Relaxed structures: Sr4PtO6

A uniaxial stress strained Sr4PtO6 along [1-100]. Positive strain is tensile. The atoms and the rest of the lattice relaxed, so that the only stress is the imposed one.

Sr4PtO6 (R-3c), -2% uniaxial strain along [1-100], relaxed in PBEsol (VASP):
{"group": "C2/c", "cell": {"a": 9.636, "b": 9.772, "c": 6.782, "beta": 91.3}, "sites": [["O", "8f", 0.0697, 0.3565, 0.4424], ["O", "8f", 0.1378, 0.0788, 0.5747], ["O", "8f", 0.2446, 0.3158, 0.7879], ["Pt", "4d", 0.25, 0.25, 0.5], ["Sr", "4e", 0, 0.1178, 0.25], ["Sr", "4e", 0, 0.249, 0.75], ["Sr", "8f", 0.1834, 0.4342, 0.1184]]}

Sr4PtO6 (R-3c), -1% uniaxial strain along [1-100], relaxed in PBEsol (VASP):
{"group": "C2/c", "cell": {"a": 9.661, "b": 9.734, "c": 6.818, "beta": 90.61}, "sites": [["O", "8f", 0.0701, 0.3564, 0.4418], ["O", "8f", 0.1372, 0.0783, 0.574], ["O", "8f", 0.2437, 0.3159, 0.7868], ["Pt", "4d", 0.25, 0.25, 0.5], ["Sr", "4e", 0, 0.1177, 0.25], ["Sr", "4e", 0, 0.2495, 0.75], ["Sr", "8f", 0.1836, 0.434, 0.1181]]}

Sr4PtO6 (R-3c), +1% uniaxial strain along [1-100], relaxed in PBEsol (VASP):
{"group": "C2/c", "cell": {"a": 9.716, "b": 9.661, "c": 6.889, "beta": 90.74}, "sites": [["O", "8f", 0.0711, 0.3561, 0.5592], ["O", "8f", 0.1359, 0.0774, 0.4277], ["O", "8f", 0.2419, 0.316, 0.2154], ["Pt", "4d", 0.25, 0.25, 0.5], ["Sr", "4e", 0, 0.1175, 0.75], ["Sr", "4e", 0, 0.2504, 0.25], ["Sr", "8f", 0.1839, 0.4336, 0.883]]}

Sr4PtO6 (R-3c), +2% uniaxial strain along [1-100], relaxed in PBEsol (VASP):
{"group": "C2/c", "cell": {"a": 9.747, "b": 9.626, "c": 6.925, "beta": 91.41}, "sites": [["O", "8f", 0.0717, 0.356, 0.5596], ["O", "8f", 0.1352, 0.077, 0.4287], ["O", "8f", 0.241, 0.3159, 0.2164], ["Pt", "4d", 0.25, 0.25, 0.5], ["Sr", "4e", 0, 0.1174, 0.75], ["Sr", "4e", 0, 0.2508, 0.25], ["Sr", "8f", 0.184, 0.4334, 0.8838]]}

Sr4PtO6 (R-3c), +2% uniaxial strain along [1-100], other dimensions held, relaxed in PBEsol (VASP):
{"group": "C2/c", "cell": {"a": 9.753, "b": 9.696, "c": 6.945, "beta": 91.14}, "sites": [["O", "8f", 0.0716, 0.3558, 0.5587], ["O", "8f", 0.1358, 0.0776, 0.4285], ["O", "8f", 0.2415, 0.3155, 0.2168], ["Pt", "4d", 0.25, 0.25, 0.5], ["Sr", "4e", 0, 0.1175, 0.75], ["Sr", "4e", 0, 0.2503, 0.25], ["Sr", "8f", 0.1838, 0.4337, 0.8832]]}
